Computed properties of Ga4Al2N5Sb (Cm)

Ga4Al2N5Sb was derived from Ga4Al2N5P (Cm; itself made from GaN by substitution) by replacing P by Sb.

How was it computed?
We optimised the atoms and lattice with plane-wave r2SCAN in VASP, keeping the symmetry. For comparison we relaxed it with PBEsol (VASP).

Computing times, on virtual CPUs of a shared Intel Xeon server
Method | k-points | One run
r2SCAN (VASP) | 9×9×4 | 3.6 min on 6 CPUs
PBEsol (VASP) | 9×9×4 | 2.8 min on 4 CPUs
TASK (VASP) | 9×9×4 | 17 min on 4 CPUs
HSE06 (VASP) | 5×5×2 | 27 min on 16 CPUs
One run is the wall time to compute the 12-atom cell from scratch, at fixed geometry with those k-points, plus any analysis of its bands, orbitals and charges, which differs between methods.

A machine-learned potential finds that this structure, once disturbed, distorts and gains at least 19 meV per atom. The density of states is a broadened average over interpolated bands, and can be 20% or more from the value at the Fermi level itself.

Where are the atoms?
data_Ga4Al2N5Sb
_symmetry_space_group_name_H-M 'Cm'
_symmetry_Int_Tables_number 8
_cell_length_a 12.146
_cell_length_b 3.193
_cell_length_c 8.555
_cell_angle_alpha 90
_cell_angle_beta 100.23
_cell_angle_gamma 90
loop_
_atom_site_label
_atom_site_fract_x
_atom_site_fract_y
_atom_site_fract_z
N1 0.2525 0 0.3443
N2 0.9795 0 0.3493
N3 0.9576 0 0.7979
N4 0.595 0 0.0803
N5 0.3367 0 0.0357
Al1 0.992 0 0.5946
Al2 0.459 0 0.9117
Sb1 0.667 0 0.6925
Ga1 0.3943 0 0.2622
Ga2 0.7733 0 0.4707
Ga3 0.7403 0 0.9966
Ga4 0.1028 0 0.2141

What does the calculation predict?
Property | Method and value
Formation energy (eV/atom) | r2SCAN gives −0.481, PBEsol gives −0.431
Volume per atom (Å³) | r2SCAN gives 13.60, PBEsol gives 13.53
Density of states within 0.4 eV of E_F (states/eV per atom) | r2SCAN gives 0.16, PBEsol gives 0.17

It has no band gap in r2SCAN, and the states at the Fermi level are mainly N p and Ga p. With 12×12×5 k-points in place of 9×9×4, r2SCAN gives a density of states within 0.4 eV of E_F of 0.19 states/eV per atom.

What is known of its stability?
At 0 K, the machine-learned potential PET-OMAD-S finds no imaginary vibration in a supercell of 24 atoms.